Relaxed structures: MnFePtNi

Hydrostatic pressure was applied to MnFePtNi. The atoms and the lattice relaxed at each pressure.

MnFePtNi (Pmmm), spin-polarized, relaxed in PBEsol (GPAW):
{"group": "Pmmm", "cell": {"a": 3.643, "b": 3.666, "c": 3.692}, "sites": [["Fe", "1c", 0, 0, 0.5], ["Mn", "1h", 0.5, 0.5, 0.5], ["Ni", "1e", 0, 0.5, 0], ["Pt", "1b", 0.5, 0, 0]]}

MnFePtNi (Pmmm), at 1.5 GPa, spin-polarized, relaxed in PBEsol (GPAW):
{"group": "Pmmm", "cell": {"a": 3.634, "b": 3.656, "c": 3.686}, "sites": [["Fe", "1a", 0, 0, 0], ["Mn", "1f", 0.5, 0.5, 0], ["Ni", "1g", 0, 0.5, 0.5], ["Pt", "1d", 0.5, 0, 0.5]]}

MnFePtNi (Pmmm), at 3 GPa, spin-polarized, relaxed in PBEsol (GPAW):
{"group": "Pmmm", "cell": {"a": 3.625, "b": 3.646, "c": 3.679}, "sites": [["Fe", "1a", 0, 0, 0], ["Mn", "1f", 0.5, 0.5, 0], ["Ni", "1g", 0, 0.5, 0.5], ["Pt", "1d", 0.5, 0, 0.5]]}

MnFePtNi (Pmmm), at 4.5 GPa, spin-polarized, relaxed in PBEsol (GPAW):
{"group": "Pmmm", "cell": {"a": 3.616, "b": 3.637, "c": 3.673}, "sites": [["Fe", "1a", 0, 0, 0], ["Mn", "1f", 0.5, 0.5, 0], ["Ni", "1g", 0, 0.5, 0.5], ["Pt", "1d", 0.5, 0, 0.5]]}
